Relaxed structures: InAl3N2As2

In InAl3N2As2, every Al atom was replaced by B, Sc or Sb. Each began in the structure of InAl3N2As2, and the atoms and the lattice relaxed within its symmetry.

InAl3N2As2 (P3m1), relaxed in optB86b-vdW (VASP):
{"group": "P3m1", "cell": {"a": 3.666, "c": 12.136}, "sites": [["Al", "1a", 0, 0, 0.7279], ["Al", "1c", "2/3", "1/3", 0.0199], ["Al", "1c", "2/3", "1/3", 0.5355], ["As", "1a", 0, 0, 0.4486], ["As", "1a", 0, 0, 0.9305], ["In", "1a", 0, 0, 0.2315], ["N", "1c", "2/3", "1/3", 0.1748], ["N", "1c", "2/3", "1/3", 0.6913]]}

InAl3N2As2 (P3m1), relaxed in r2SCAN+SOC (our DFT code):
{"group": "P3m1", "cell": {"a": 3.659, "c": 12.006}, "sites": [["Al", "1a", 0, 0, 0.7291], ["Al", "1c", "2/3", "1/3", 0.0188], ["Al", "1c", "2/3", "1/3", 0.5345], ["As", "1a", 0, 0, 0.4489], ["As", "1a", 0, 0, 0.9318], ["In", "1a", 0, 0, 0.2311], ["N", "1c", "2/3", "1/3", 0.1748], ["N", "1c", "2/3", "1/3", 0.691]]}

InAl3N2As2 (P3m1), relaxed in r2SCAN-L (VASP):
{"group": "P3m1", "cell": {"a": 3.66, "c": 12.031}, "sites": [["Al", "1a", 0, 0, 0.7293], ["Al", "1c", "2/3", "1/3", 0.0183], ["Al", "1c", "2/3", "1/3", 0.535], ["As", "1a", 0, 0, 0.4495], ["As", "1a", 0, 0, 0.9314], ["In", "1a", 0, 0, 0.2313], ["N", "1c", "2/3", "1/3", 0.1739], ["N", "1c", "2/3", "1/3", 0.6913]]}

InAl3N2As2 (P3m1), relaxed in HSE12 (our DFT code):
{"group": "P3m1", "cell": {"a": 3.649, "c": 11.96}, "sites": [["Al", "1a", 0, 0, 0.7294], ["Al", "1c", "2/3", "1/3", 0.0189], ["Al", "1c", "2/3", "1/3", 0.5344], ["As", "1a", 0, 0, 0.4483], ["As", "1a", 0, 0, 0.9323], ["In", "1a", 0, 0, 0.2304], ["N", "1c", "2/3", "1/3", 0.1754], ["N", "1c", "2/3", "1/3", 0.691]]}

InAl3N2As2 (P3m1), relaxed in LDA (CP2K):
{"group": "P3m1", "cell": {"a": 3.619, "c": 11.953}, "sites": [["Al", "1a", 0, 0, 0.7275], ["Al", "1c", "2/3", "1/3", 0.0198], ["Al", "1c", "2/3", "1/3", 0.535], ["As", "1a", 0, 0, 0.449], ["As", "1a", 0, 0, 0.9309], ["In", "1a", 0, 0, 0.2316], ["N", "1c", "2/3", "1/3", 0.1752], ["N", "1c", "2/3", "1/3", 0.6911]]}

InB3N2As2 (P3m1), unstable to distortion according to a learned potential, relaxed in r2SCAN (our DFT code):
{"group": "P3m1", "cell": {"a": 3.246, "c": 10.856}, "sites": [["As", "1a", 0, 0, 0.4734], ["As", "1a", 0, 0, 0.9278], ["B", "1a", 0, 0, 0.7401], ["B", "1c", "2/3", "1/3", 0.0038], ["B", "1c", "2/3", "1/3", 0.5466], ["In", "1a", 0, 0, 0.2331], ["N", "1c", "2/3", "1/3", 0.1438], ["N", "1c", "2/3", "1/3", 0.6913]]}

InB3N2As2 (P3m1), unstable to distortion according to a learned potential, relaxed in r2SCAN+SOC (our DFT code):
{"group": "P3m1", "cell": {"a": 3.246, "c": 10.854}, "sites": [["As", "1a", 0, 0, 0.4734], ["As", "1a", 0, 0, 0.9278], ["B", "1a", 0, 0, 0.7401], ["B", "1c", "2/3", "1/3", 0.0038], ["B", "1c", "2/3", "1/3", 0.5466], ["In", "1a", 0, 0, 0.2331], ["N", "1c", "2/3", "1/3", 0.1439], ["N", "1c", "2/3", "1/3", 0.6913]]}

InB3N2As2 (P3m1), unstable to distortion according to a learned potential, relaxed in r2SCAN-L (VASP):
{"group": "P3m1", "cell": {"a": 3.259, "c": 10.885}, "sites": [["As", "1a", 0, 0, 0.4739], ["As", "1a", 0, 0, 0.9277], ["B", "1a", 0, 0, 0.7402], ["B", "1c", "2/3", "1/3", 0.0036], ["B", "1c", "2/3", "1/3", 0.5469], ["In", "1a", 0, 0, 0.233], ["N", "1c", "2/3", "1/3", 0.1434], ["N", "1c", "2/3", "1/3", 0.6913]]}

InB3N2As2 (P3m1), unstable to distortion according to a learned potential, relaxed in HSE06 (our DFT code):
{"group": "P3m1", "cell": {"a": 3.234, "c": 10.817}, "sites": [["As", "1a", 0, 0, 0.4729], ["As", "1a", 0, 0, 0.9284], ["B", "1a", 0, 0, 0.7401], ["B", "1c", "2/3", "1/3", 0.0034], ["B", "1c", "2/3", "1/3", 0.5466], ["In", "1a", 0, 0, 0.2323], ["N", "1c", "2/3", "1/3", 0.1447], ["N", "1c", "2/3", "1/3", 0.6916]]}

InSc3N2As2 (P3m1), relaxed in PBEsol (our DFT code):
{"group": "P3m1", "cell": {"a": 3.765, "c": 13.044}, "sites": [["As", "1a", 0, 0, 0.4329], ["As", "1a", 0, 0, 0.9284], ["In", "1a", 0, 0, 0.2335], ["N", "1c", "2/3", "1/3", 0.1863], ["N", "1c", "2/3", "1/3", 0.6896], ["Sc", "1a", 0, 0, 0.7301], ["Sc", "1c", "2/3", "1/3", 0.0284], ["Sc", "1c", "2/3", "1/3", 0.5306]]}

InSc3N2As2 (P3m1), relaxed in r2SCAN+SOC (our DFT code):
{"group": "P3m1", "cell": {"a": 3.821, "c": 12.985}, "sites": [["As", "1a", 0, 0, 0.4343], ["As", "1a", 0, 0, 0.9302], ["In", "1a", 0, 0, 0.234], ["N", "1c", "2/3", "1/3", 0.1865], ["N", "1c", "2/3", "1/3", 0.6889], ["Sc", "1a", 0, 0, 0.73], ["Sc", "1c", "2/3", "1/3", 0.0274], ["Sc", "1c", "2/3", "1/3", 0.5288]]}

InSc3N2As2 (P3m1), relaxed in r2SCAN-L (VASP):
{"group": "P3m1", "cell": {"a": 3.821, "c": 13.011}, "sites": [["As", "1a", 0, 0, 0.4347], ["As", "1a", 0, 0, 0.9296], ["In", "1a", 0, 0, 0.2339], ["N", "1c", "2/3", "1/3", 0.1862], ["N", "1c", "2/3", "1/3", 0.6895], ["Sc", "1a", 0, 0, 0.7298], ["Sc", "1c", "2/3", "1/3", 0.0269], ["Sc", "1c", "2/3", "1/3", 0.5293]]}

InSc3N2As2 (P3m1), relaxed in HSE06 (our DFT code):
{"group": "P3m1", "cell": {"a": 3.818, "c": 12.976}, "sites": [["As", "1a", 0, 0, 0.4341], ["As", "1a", 0, 0, 0.9304], ["In", "1a", 0, 0, 0.2338], ["N", "1c", "2/3", "1/3", 0.1865], ["N", "1c", "2/3", "1/3", 0.6885], ["Sc", "1a", 0, 0, 0.73], ["Sc", "1c", "2/3", "1/3", 0.0277], ["Sc", "1c", "2/3", "1/3", 0.529]]}

InSb3N2As2 (P3m1), unstable to distortion according to a learned potential, relaxed in PBEsol (our DFT code) (doubtful: it relaxed to a cell whose proportions differ from the given one's by over 8%):
{"group": "P3m1", "cell": {"a": 3.621, "c": 17.416}, "sites": [["As", "1a", 0, 0, 0.4058], ["As", "1a", 0, 0, 0.935], ["In", "1a", 0, 0, 0.2311], ["N", "1c", "2/3", "1/3", 0.2202], ["N", "1c", "2/3", "1/3", 0.7011], ["Sb", "1a", 0, 0, 0.7432], ["Sb", "1c", "2/3", "1/3", 0.0272], ["Sb", "1c", "2/3", "1/3", 0.4964]]}

InSb3N2As2 (P3m1), unstable to distortion according to a learned potential, relaxed in optB86b-vdW (VASP) (doubtful: it relaxed to a cell whose proportions differ from the given one's by over 8%):
{"group": "P3m1", "cell": {"a": 3.658, "c": 17.213}, "sites": [["As", "1a", 0, 0, 0.4079], ["As", "1a", 0, 0, 0.934], ["In", "1a", 0, 0, 0.2313], ["N", "1c", "2/3", "1/3", 0.2182], ["N", "1c", "2/3", "1/3", 0.698], ["Sb", "1a", 0, 0, 0.7413], ["Sb", "1c", "2/3", "1/3", 0.0285], ["Sb", "1c", "2/3", "1/3", 0.5008]]}

InSb3N2As2 (P3m1), unstable to distortion according to a learned potential, relaxed in r2SCAN+SOC (our DFT code):
{"group": "P3m1", "cell": {"a": 3.628, "c": 18.884}, "sites": [["As", "1a", 0, 0, 0.4062], ["As", "1a", 0, 0, 0.9404], ["In", "1a", 0, 0, 0.2364], ["N", "1c", "2/3", "1/3", 0.2312], ["N", "1c", "2/3", "1/3", 0.6969], ["Sb", "1a", 0, 0, 0.737], ["Sb", "1c", "2/3", "1/3", 0.0232], ["Sb", "1c", "2/3", "1/3", 0.4888]]}

InSb3N2As2 (P3m1), unstable to distortion according to a learned potential, relaxed in r2SCAN-L (VASP):
{"group": "P3m1", "cell": {"a": 3.641, "c": 18.661}, "sites": [["As", "1a", 0, 0, 0.4079], ["As", "1a", 0, 0, 0.9386], ["In", "1a", 0, 0, 0.2368], ["N", "1c", "2/3", "1/3", 0.2308], ["N", "1c", "2/3", "1/3", 0.695], ["Sb", "1a", 0, 0, 0.736], ["Sb", "1c", "2/3", "1/3", 0.023], ["Sb", "1c", "2/3", "1/3", 0.492]]}

InSb3N2As2 (P3m1), unstable to distortion according to a learned potential, relaxed in HSE06 (our DFT code):
{"group": "P3m1", "cell": {"a": 3.604, "c": 20.188}, "sites": [["As", "1a", 0, 0, 0.4062], ["As", "1a", 0, 0, 0.9398], ["In", "1a", 0, 0, 0.2373], ["N", "1c", "2/3", "1/3", 0.2338], ["N", "1c", "2/3", "1/3", 0.7024], ["Sb", "1a", 0, 0, 0.7397], ["Sb", "1c", "2/3", "1/3", 0.0173], ["Sb", "1c", "2/3", "1/3", 0.4834]]}

InSb3N2As2 (P3m1), unstable to distortion according to a learned potential, relaxed in HSE12 (our DFT code) (doubtful: it relaxed to a cell whose proportions differ from the given one's by over 8%):
{"group": "P3m1", "cell": {"a": 3.594, "c": 20.299}, "sites": [["As", "1a", 0, 0, 0.4057], ["As", "1a", 0, 0, 0.9413], ["In", "1a", 0, 0, 0.2374], ["N", "1c", "2/3", "1/3", 0.2343], ["N", "1c", "2/3", "1/3", 0.7021], ["Sb", "1a", 0, 0, 0.7391], ["Sb", "1c", "2/3", "1/3", 0.018], ["Sb", "1c", "2/3", "1/3", 0.4822]]}

InSb3N2As2 (P3m1), unstable to distortion according to a learned potential, relaxed in LDA (CP2K) (doubtful: it relaxed to a cell whose proportions differ from the given one's by over 8%):
{"group": "P3m1", "cell": {"a": 3.636, "c": 16.512}, "sites": [["As", "1a", 0, 0, 0.4079], ["As", "1a", 0, 0, 0.9323], ["In", "1a", 0, 0, 0.2302], ["N", "1c", "2/3", "1/3", 0.2147], ["N", "1c", "2/3", "1/3", 0.7007], ["Sb", "1a", 0, 0, 0.7433], ["Sb", "1c", "2/3", "1/3", 0.0286], ["Sb", "1c", "2/3", "1/3", 0.5022]]}
